Relaxed structures: Nb2W2S5Se3

The amount of V in Nb2W2S5Se3 was varied, by putting it in place of one W atom (next to 3 S and 3 Se) in cells of 48 and 24 atoms. In each cell the atoms and the lattice relaxed.

V substituting for W (next to 3 S and 3 Se) in Nb2W2S5Se3 (P3m1), 12.5% V, relaxed in PBE+D3(BJ):
{"group": "P3m1", "cell": {"a": 6.542, "c": 24.517}, "sites": [["Nb", "1a", 0, 0, 0.8675], ["Nb", "1c", "2/3", "1/3", 0.1207], ["Nb", "3d", 0.1667, 0.3334, 0.1206], ["Nb", "3d", 0.5, 0, 0.8675], ["S", "1a", 0, 0, 0.0574], ["S", "1a", 0, 0, 0.5622], ["S", "1a", 0, 0, 0.6873], ["S", "1c", "2/3", "1/3", 0.4455], ["S", "1c", "2/3", "1/3", 0.8043], ["S", "3d", 0.0003, 0.5002, 0.5621], ["S", "3d", 0.1635, 0.327, 0.444], ["S", "3d", 0.1667, 0.3333, 0.8043], ["S", "3d", 0.5001, 0.0001, 0.0575], ["S", "3d", 0.5001, 0.0001, 0.6872], ["Se", "1a", 0, 0, 0.1924], ["Se", "1c", "2/3", "1/3", 0.3151], ["Se", "1c", "2/3", "1/3", 0.9394], ["Se", "3d", 0.0002, 0.5001, 0.1926], ["Se", "3d", 0.1639, 0.3278, 0.3159], ["Se", "3d", 0.1667, 0.3333, 0.9394], ["V", "1a", 0, 0, 0.384], ["W", "1c", "2/3", "1/3", 0.6246], ["W", "3d", 0.0006, 0.5003, 0.3842], ["W", "3d", 0.1667, 0.3333, 0.6247]]}

V substituting for W (next to 3 S and 3 Se) in Nb2W2S5Se3 (P3m1), 25% V, spin-polarized, relaxed in PBE+D3(BJ):
24
Lattice="1.6351 -2.8321 0 1.6351 2.8321 0 0 0 48.9465" pbc="T T T"
S 1.635 0.944 1.461
Nb 1.635 -0.944 3.012
Se 1.635 0.944 4.774
Se 1.635 -0.944 7.782
V 1.635 0.944 9.424
S 1.635 -0.944 10.825
S 1.635 0.944 13.7
W 1.635 -0.944 15.232
S 1.635 0.944 16.766
S 1.635 -0.944 19.625
Nb 1.635 0.944 21.176
Se 1.635 -0.944 22.938
S 1.635 0.944 25.837
Nb 1.635 -0.944 27.385
Se 1.635 0.944 29.147
Se 1.635 -0.944 32.154
W 1.635 0.944 33.856
S 1.635 -0.944 35.371
S 1.635 0.944 38.274
W 1.635 -0.944 39.806
S 1.635 0.944 41.34
S 1.635 -0.944 44.203
Nb 1.635 0.944 45.755
Se 1.635 -0.944 47.516
